Relaxed structures: LiBa2PtO6

One point defect at a time was put into LiBa2PtO6: Li vacancy; Ba vacancy; Pt vacancy. The perfect cell has 40 atoms. Its lattice was held, and the atoms relaxed.

LiBa2PtO6 (Fm-3m), relaxed in r2SCAN-L (VASP):
{"group": "Fm-3m", "cell": {"a": 8.101}, "sites": [["Ba", "8c", 0.25, 0.25, 0.25], ["Li", "4a", 0, 0, 0], ["O", "24e", 0, 0, 0.2593], ["Pt", "4b", 0, 0, 0.5]]}

A neutral Li vacancy in LiBa2PtO6 (Fm-3m), 40-atom cell, relaxed in r2SCAN (VASP):
{"group": "Pm-3m", "cell": {"a": 8.09}, "sites": [["Ba", "8g", 0.2476, 0.2476, 0.2476], ["Li", "3c", 0, 0.5, 0.5], ["O", "6e", 0, 0, 0.2654], ["O", "6f", 0.2613, 0.5, 0.5], ["O", "12h", 0, 0.2396, 0.5], ["Pt", "1b", 0.5, 0.5, 0.5], ["Pt", "3d", 0, 0, 0.5]]}

A neutral Li vacancy in LiBa2PtO6 (Fm-3m), 40-atom cell, relaxed in PBEsol (Quantum ESPRESSO):
{"group": "Pm-3m", "cell": {"a": 8.045}, "sites": [["Ba", "8g", 0.2474, 0.2474, 0.2474], ["Li", "3c", 0, 0.5, 0.5], ["O", "6e", 0, 0, 0.2643], ["O", "6f", 0.2609, 0.5, 0.5], ["O", "12h", 0, 0.2399, 0.5], ["Pt", "1b", 0.5, 0.5, 0.5], ["Pt", "3d", 0, 0, 0.5]]}

A neutral Li vacancy in LiBa2PtO6 (Fm-3m), 40-atom cell, relaxed in r2SCAN-L (VASP):
{"group": "Pm-3m", "cell": {"a": 8.101}, "sites": [["Ba", "8g", 0.2476, 0.2476, 0.2476], ["Li", "3c", 0, 0.5, 0.5], ["O", "6e", 0, 0, 0.2637], ["O", "6f", 0.2598, 0.5, 0.5], ["O", "12h", 0, 0.241, 0.5], ["Pt", "1b", 0.5, 0.5, 0.5], ["Pt", "3d", 0, 0, 0.5]]}

A neutral Ba vacancy in LiBa2PtO6 (Fm-3m), 40-atom cell, relaxed in r2SCAN (VASP):
{"group": "P-43m", "cell": {"a": 8.09}, "sites": [["Ba", "1b", 0.5, 0.5, 0.5], ["Ba", "3c", 0, 0.5, 0.5], ["Ba", "3d", 0, 0, 0.5], ["Li", "4e", 0.2414, 0.2414, 0.7586], ["O", "12i", 0.0114, 0.2542, 0.2542], ["O", "12i", 0.2495, 0.2495, 0.4869], ["Pt", "4e", 0.2472, 0.2472, 0.2472]]}

A neutral Ba vacancy in LiBa2PtO6 (Fm-3m), 40-atom cell, relaxed in PBEsol (Quantum ESPRESSO):
{"group": "P-43m", "cell": {"a": 8.045}, "sites": [["Ba", "1b", 0.5, 0.5, 0.5], ["Ba", "3c", 0, 0.5, 0.5], ["Ba", "3d", 0, 0, 0.5], ["Li", "4e", 0.2413, 0.2413, 0.7587], ["O", "12i", 0.0116, 0.2547, 0.2547], ["O", "12i", 0.2499, 0.2499, 0.4879], ["Pt", "4e", 0.2479, 0.2479, 0.2479]]}

A neutral Ba vacancy in LiBa2PtO6 (Fm-3m), 40-atom cell, relaxed in r2SCAN-L (VASP):
{"group": "P-43m", "cell": {"a": 8.101}, "sites": [["Ba", "1b", 0.5, 0.5, 0.5], ["Ba", "3c", 0, 0.5, 0.5], ["Ba", "3d", 0, 0, 0.5], ["Li", "4e", 0.2394, 0.2394, 0.7606], ["O", "12i", 0.0099, 0.254, 0.254], ["O", "12i", 0.2492, 0.2492, 0.488], ["Pt", "4e", 0.247, 0.247, 0.247]]}
